Crystal record: Mg2Ti3In (Amm2)

This crystal was derived from Ti5In (Amm2) by replacing 40% of the Ti by Mg in an ordered pattern.

Method
r2SCAN: meta-GGA DFT (VASP), gave the structure
PBEsol: plane-wave DFT (GPAW), relaxed for itself
revTPSS: meta-GGA DFT (VASP), at the r2SCAN geometry
TASK: meta-GGA DFT (VASP), at the r2SCAN geometry

Computing times, on virtual CPUs of a shared AMD EPYC server
Method | k-points | One run
r2SCAN (VASP) | 12×8×12 | not given
r2SCAN (GPAW) | 12×8×12 | 15 min on 8 CPUs
PBEsol (GPAW) | 12×8×12 | 4.8 min on 8 CPUs
revTPSS (VASP) | 12×8×12 | not given
TASK (VASP) | 12×8×12 | not given
One run is the wall time to compute the 6-atom cell from scratch, at fixed geometry with those k-points, plus any analysis of its bands, orbitals and charges, which differs between methods.

TASK is a meta-GGA for band gaps, whose exchange depends strongly on the kinetic energy density, with LDA correlation. The density of states is a broadened average over interpolated bands, and can be 20% or more from the value at the Fermi level itself.

Structure
The crystal is orthorhombic (Amm2). Its primitive cell in POSCAR format:
Mg2Ti3In
1.0
0 -3.0833 0
4.8243 0 0
0 1.5416 7.7645
Ti Mg In
3 2 1
Direct
0.9923 0 0.9846
0.3448 0 0.6896
0.7941 0.5 0.5881
0.6738 0 0.3476
0.4529 0.5 0.9058
0.1189 0.5 0.2378

Stability
In r2SCAN it is unstable against its elements.

Properties
Property | r2SCAN | PBEsol | revTPSS | TASK
Formation energy (eV/atom) | 0.078 | 0.089 | n/a | n/a
Volume per atom (Å³) | 19.25 | 18.71 | n/a | n/a
Density of states within 0.4 eV of E_F (states/eV per atom) | 0.96 | 1.04 | 1.05 | 0.83

It has no band gap in r2SCAN, and the states at the Fermi level are mainly Ti d. The machine-learned potential SevenNet-l3i5 has no result, as it relaxes the crystal to another structure.